Relaxed structures: ScSe5

In ScSe5, one Se atom in 30 (3-fold site) was replaced by S, Te or Bi. All runs used one cell of 36 atoms, in which the atoms and the lattice relaxed.

ScSe5 (Cmcm), relaxed in HSE06+D3(BJ):
{"group": "Cmcm", "cell": {"a": 3.457, "b": 13.9, "c": 12.024}, "sites": [["Sc", "4c", 0, 0.174, 0.75], ["Se", "4c", 0, 0.178, 0.25], ["Se", "8f", 0, 0.2843, 0.5636], ["Se", "8f", 0, 0.453, 0.1538]]}

S substituting for Se (3-fold site) in ScSe5 (Cmcm), 1 in 30, relaxed in r2SCAN+D3(BJ) (doubtful: the cells may differ in a second way, such as a distortion that only some of them made, so their differences needn't come from the stated change):
36
Lattice="-5.6703 7.2143 0.0228 5.6703 7.2143 0.0228 0 -0.0342 -11.2491" pbc="T T T"
Se 0.001 3.907 -10.35
Se -1.891 11.121 -10.327
Se 1.89 11.123 -10.323
Se -3.78 7.695 -9.631
Se 0.003 7.689 -9.625
Se 3.777 7.689 -9.625
Sc 0.001 1.952 -8.432
Se -1.887 4.2 -8.397
Se 1.89 4.198 -8.393
Sc -1.891 9.166 -8.409
Sc 1.89 9.174 -8.405
Se -0.003 11.414 -8.374
Se -3.78 7.628 -7.259
Se 0.002 7.644 -7.248
Se 3.778 7.644 -7.248
Se 0.001 3.849 -6.457
Se -1.891 11.063 -6.434
Se 1.89 11.081 -6.429
Se 1.89 3.229 -4.71
Se -1.896 3.267 -4.717
Se 0.006 10.481 -4.694
Se -0.012 6.693 -4.049
Se 3.792 6.693 -4.049
S -3.78 6.617 -3.89
Se -0.001 2.983 -2.77
Sc 1.89 5.247 -2.83
Sc -1.909 5.256 -2.821
Sc 0.019 12.47 -2.799
Se -1.889 10.197 -2.747
Se 1.89 10.192 -2.74
Se -0.002 6.756 -1.667
Se 3.782 6.756 -1.667
Se -3.78 6.763 -1.647
Se -1.888 3.348 -0.842
Se 1.89 3.353 -0.841
Se -0.002 10.562 -0.819

S substituting for Se (3-fold site) in ScSe5 (Cmcm), 1 in 30, relaxed in rVV10 (doubtful: the cells may differ in a second way, such as a distortion that only some of them made, so their differences needn't come from the stated change):
36
Lattice="-5.821 7.1697 0.0161 5.821 7.1697 0.0161 0 -0.0231 -11.3987" pbc="T T T"
Se -0.001 3.952 -10.478
Se -1.94 11.121 -10.462
Se 1.94 11.117 -10.454
Se -3.881 7.706 -9.812
Se 0.005 7.693 -9.794
Se 3.875 7.693 -9.794
Sc 0 1.943 -8.555
Se -1.937 4.259 -8.495
Se 1.94 4.257 -8.491
Sc -1.94 9.113 -8.539
Sc 1.94 9.123 -8.525
Se -0.003 11.429 -8.479
Se -3.881 7.602 -7.378
Se 0.001 7.628 -7.352
Se 3.88 7.628 -7.352
Se 0.001 3.85 -6.539
Se -1.942 11.02 -6.523
Se 1.94 11.047 -6.511
Se 1.94 3.145 -4.766
Se -1.95 3.194 -4.777
Se 0.01 10.364 -4.761
Se -0.017 6.608 -4.148
Se 3.898 6.608 -4.148
S -3.881 6.555 -3.944
Sc -1.966 5.217 -2.866
Sc 1.94 5.209 -2.882
Se 0.003 2.887 -2.795
Se -1.944 10.057 -2.779
Se 1.94 10.052 -2.774
Sc 0.026 12.387 -2.85
Se -0.004 6.705 -1.705
Se 3.885 6.705 -1.705
Se -3.881 6.702 -1.649
Se -1.936 3.31 -0.844
Se 1.94 3.327 -0.844
Se -0.005 10.48 -0.828

S substituting for Se (3-fold site) in ScSe5 (Cmcm), 1 in 30, relaxed in HSE06+D3(BJ) (doubtful: the cells may differ in a second way, such as a distortion that only some of them made, so their differences needn't come from the stated change):
36
Lattice="-5.5537 7.0192 0.0081 5.5537 7.0192 0.0081 0 -0.0108 -11.1106" pbc="T T T"
Se 0.003 3.864 -10.269
Se -1.854 10.883 -10.261
Se 1.851 10.874 -10.268
Se -3.702 7.474 -9.514
Se 0.007 7.479 -9.512
Se 3.695 7.479 -9.512
Sc 0 1.979 -8.335
Se -1.839 4.188 -8.325
Se 1.851 4.188 -8.335
Sc -1.852 8.998 -8.326
Sc 1.851 9.016 -8.318
Se -0.012 11.207 -8.317
Se -3.702 7.459 -7.152
Se 0.004 7.467 -7.148
Se 3.698 7.467 -7.148
Se -0.004 3.847 -6.39
Se -1.847 10.867 -6.382
Se 1.851 10.895 -6.371
Se 1.851 3.098 -4.691
Se -1.858 3.16 -4.706
Se 0.007 10.18 -4.698
Se -0.011 6.542 -3.981
Se 3.714 6.542 -3.981
S -3.702 6.479 -3.804
Se 0.006 2.819 -2.776
Sc -1.869 5.068 -2.779
Sc 1.851 5.059 -2.796
Se -1.857 9.838 -2.768
Se 1.851 9.838 -2.753
Sc 0.018 12.088 -2.771
Se -3.702 6.547 -1.565
Se 0.001 6.553 -1.606
Se 3.702 6.553 -1.606
Se 1.851 3.167 -0.852
Se -1.855 3.159 -0.846
Se 0.004 10.179 -0.838

Te substituting for Se (3-fold site) in ScSe5 (Cmcm), 1 in 30, relaxed in r2SCAN+D3(BJ):
36
Lattice="-5.3095 7.1916 -0.0028 5.3095 7.1916 -0.0028 0 0.0016 -12.2279" pbc="T T T"
Se -0.01 4.06 -11.445
Se 1.77 11.226 -11.421
Se -1.76 11.252 -11.448
Se -3.54 7.918 -10.316
Se -0.025 7.903 -10.325
Se 3.565 7.903 -10.325
Sc 0.002 2.52 -9.17
Se -1.797 4.554 -9.171
Se 1.77 4.575 -9.172
Sc 1.77 9.65 -9.179
Sc -1.772 9.711 -9.173
Se 0.028 11.745 -9.173
Se -3.54 7.947 -7.997
Se -0.019 7.922 -8.003
Se 3.559 7.922 -8.003
Se -0.02 4.087 -6.911
Se 1.77 11.205 -6.935
Se -1.75 11.278 -6.914
Se -1.764 3.109 -5.353
Se -0.006 10.3 -5.355
Se 1.77 3.242 -5.333
Te -3.54 6.643 -4.367
Se -0.196 6.495 -4.213
Se 3.735 6.495 -4.213
Sc 1.77 4.78 -3.063
Se 1.77 9.759 -3.072
Se 0.061 2.656 -3.042
Sc -1.77 4.58 -3.031
Se -1.83 9.848 -3.045
Sc 0.001 11.771 -3.034
Se -3.54 6.444 -1.902
Se -0.105 6.436 -1.893
Se 3.645 6.436 -1.893
Se 1.77 3.177 -0.827
Se -1.765 3.092 -0.741
Se -0.005 10.284 -0.744

Te substituting for Se (3-fold site) in ScSe5 (Cmcm), 1 in 30, relaxed in rVV10:
36
Lattice="-5.4166 7.1734 -0.0349 5.4166 7.1734 -0.0349 0 0.0561 -12.4209" pbc="T T T"
Se -1.795 11.32 -11.679
Se 1.806 11.296 -11.674
Se -0.011 4.146 -11.644
Se -0.021 7.951 -10.563
Se 3.632 7.951 -10.563
Se -3.611 7.964 -10.544
Sc 1.806 9.714 -9.383
Sc -1.805 9.766 -9.369
Se 0.023 11.831 -9.362
Sc -0.001 2.593 -9.334
Se -1.828 4.658 -9.327
Se 1.806 4.678 -9.328
Se -3.611 7.988 -8.172
Se -0.013 7.957 -8.188
Se 3.624 7.957 -8.188
Se 1.806 11.243 -7.076
Se -1.787 11.325 -7.059
Se -0.018 4.151 -7.024
Se -1.795 3.082 -5.457
Se 1.806 3.207 -5.454
Se -0.01 10.256 -5.491
Te -3.611 6.614 -4.472
Se -0.137 6.466 -4.283
Se 3.748 6.466 -4.283
Se 1.806 9.693 -3.167
Se 0.045 2.583 -3.106
Sc -1.799 4.559 -3.095
Sc 1.806 4.714 -3.112
Se -1.85 9.756 -3.141
Sc -0.007 11.732 -3.13
Se -3.611 6.43 -1.945
Se -0.086 6.409 -1.909
Se 3.697 6.409 -1.909
Se -1.802 3.049 -0.772
Se 1.806 3.117 -0.821
Se -0.004 10.222 -0.807

Te substituting for Se (3-fold site) in ScSe5 (Cmcm), 1 in 30, relaxed in HSE06+D3(BJ):
36
Lattice="-5.2103 6.9804 -0.0076 5.2103 6.9804 -0.0076 0 0.0099 -12.0518" pbc="T T T"
Se -0.012 3.973 -11.289
Se 1.737 10.925 -11.28
Se -1.725 10.953 -11.297
Se -0.021 7.637 -10.193
Se 3.495 7.637 -10.193
Se -3.474 7.653 -10.192
Sc 1.737 9.383 -9.051
Sc 0.002 2.454 -9.041
Se -1.762 4.48 -9.042
Se 1.737 4.506 -9.039
Sc -1.739 9.435 -9.048
Se 0.025 11.461 -9.049
Se -3.474 7.677 -7.88
Se -0.015 7.659 -7.879
Se 3.488 7.659 -7.879
Se -0.022 4 -6.808
Se 1.737 10.907 -6.822
Se -1.714 10.98 -6.815
Se -1.73 2.996 -5.282
Se 1.737 3.137 -5.274
Se -0.007 9.976 -5.29
Te -3.474 6.487 -4.312
Se -0.225 6.346 -4.179
Se 3.699 6.346 -4.179
Se 0.063 2.527 -3
Sc -1.745 4.438 -2.983
Sc 1.737 4.651 -3.024
Se 1.737 9.405 -3.036
Se -1.8 9.507 -3.008
Sc 0.008 11.418 -2.991
Se -3.474 6.289 -1.858
Se -0.108 6.288 -1.864
Se 3.581 6.288 -1.864
Se 1.737 3.068 -0.808
Se -1.73 2.972 -0.725
Se -0.007 9.953 -0.732

Bi substituting for Se (3-fold site) in ScSe5 (Cmcm), 1 in 30, relaxed in r2SCAN+D3(BJ):
36
Lattice="-5.6734 7.0448 -0.1034 5.5097 6.9206 0.0022 -0.1227 0.0789 -12.415" pbc="T T T"
Se 1.573 11.095 -11.813
Se -0.335 3.977 -11.736
Se 3.11 4.148 -11.393
Se 3.519 7.812 -10.552
Se -0.268 7.862 -10.625
Se -4 7.828 -10.491
Se 1.783 4.567 -9.484
Sc 1.632 9.536 -9.5
Sc -2.076 9.491 -9.378
Sc -0.19 2.527 -9.305
Se -0.249 11.587 -9.171
Se -2.033 4.635 -9.111
Se -0.164 7.846 -8.283
Se 3.427 7.799 -8.227
Se -4.012 7.969 -8.163
Se -1.604 11.148 -7.223
Se 1.959 11.091 -7.241
Se -0.102 3.853 -6.775
Se -2.08 3.071 -5.565
Se -0.178 10.033 -5.65
Se 1.571 3.074 -5.319
Bi -2.633 7.59 -4.892
Se 3.546 6.005 -4.159
Se -0.202 6.171 -4.225
Sc -0.345 11.317 -3.272
Sc -1.96 4.403 -3.083
Se -3.905 6.208 -2.986
Se -0.212 2.368 -2.854
Sc 1.701 4.434 -2.928
Se -2.187 9.339 -2.866
Se 1.583 9.32 -2.9
Se -0.227 6.063 -1.866
Se 3.669 5.88 -1.802
Se -1.723 2.832 -0.908
Se 0.283 9.897 -0.922
Se 1.656 2.977 -0.573

Bi substituting for Se (3-fold site) in ScSe5 (Cmcm), 1 in 30, relaxed in rVV10:
36
Lattice="-5.7424 7.0717 -0.2046 5.6049 6.9686 -0.0681 -0.1568 0.2309 -12.4444" pbc="T T T"
Se 1.579 11.311 -11.94
Se -0.341 4.169 -11.76
Se -2.535 11.341 -11.673
Se -0.236 7.993 -10.813
Se -4.046 7.94 -10.7
Se 3.576 7.966 -10.728
Sc -2.096 9.612 -9.552
Sc 1.667 9.696 -9.619
Se 1.795 4.723 -9.53
Sc -0.197 2.641 -9.374
Se -0.254 11.758 -9.366
Se -2.07 4.772 -9.185
Se -0.149 7.959 -8.414
Se 3.486 7.931 -8.349
Se -4.061 8.085 -8.317
Se -1.701 11.31 -7.384
Se 1.951 11.254 -7.298
Se -0.113 3.996 -6.876
Se -0.217 10.165 -5.77
Se -2.14 3.115 -5.547
Se 1.616 3.172 -5.405
Bi -2.743 7.563 -5.026
Se -0.211 6.263 -4.305
Se 3.587 6.142 -4.194
Sc -0.332 11.474 -3.377
Sc -1.985 4.476 -3.106
Se 1.623 9.43 -3.117
Se -0.198 2.426 -3.002
Sc 1.728 4.524 -2.971
Se -2.189 9.437 -3.024
Se -3.964 6.311 -2.935
Se -0.226 6.168 -1.885
Se 3.701 5.989 -1.779
Se 0.249 9.952 -1.041
Se -1.763 2.86 -0.926
Se 1.713 2.959 -0.666

Bi substituting for Se (3-fold site) in ScSe5 (Cmcm), 1 in 30, relaxed in HSE06+D3(BJ):
36
Lattice="-5.5706 6.8469 -0.1334 5.4254 6.7386 0.004 -0.1577 0.1029 -12.2046" pbc="T T T"
Se 1.494 10.889 -11.64
Se -0.367 3.91 -11.547
Se 3.048 4.082 -11.221
Se -0.266 7.633 -10.483
Se -3.947 7.605 -10.375
Se 3.44 7.592 -10.391
Sc 1.588 9.331 -9.372
Se 1.725 4.513 -9.327
Sc -0.212 2.488 -9.156
Sc -2.056 9.253 -9.242
Se -2.017 4.595 -8.973
Se -0.275 11.339 -9.046
Se -0.159 7.627 -8.148
Se 3.34 7.597 -8.072
Se -3.974 7.733 -8.053
Se -1.598 10.884 -7.102
Se 1.921 10.857 -7.117
Se -0.115 3.805 -6.668
Se -0.182 9.726 -5.59
Se -2.051 2.989 -5.5
Se 1.533 2.987 -5.231
Bi -2.593 7.333 -4.906
Se -0.184 6.019 -4.152
Se 3.491 5.899 -4.101
Sc -0.34 11 -3.242
Sc -1.945 4.274 -3.014
Sc 1.673 4.323 -2.873
Se -3.861 6.074 -2.931
Se -2.152 9.04 -2.863
Se 1.554 9.011 -2.871
Se -0.203 2.262 -2.818
Se -0.245 5.934 -1.802
Se 3.605 5.772 -1.749
Se -1.667 2.688 -0.89
Se 0.277 9.604 -0.918
Se 1.648 2.876 -0.548
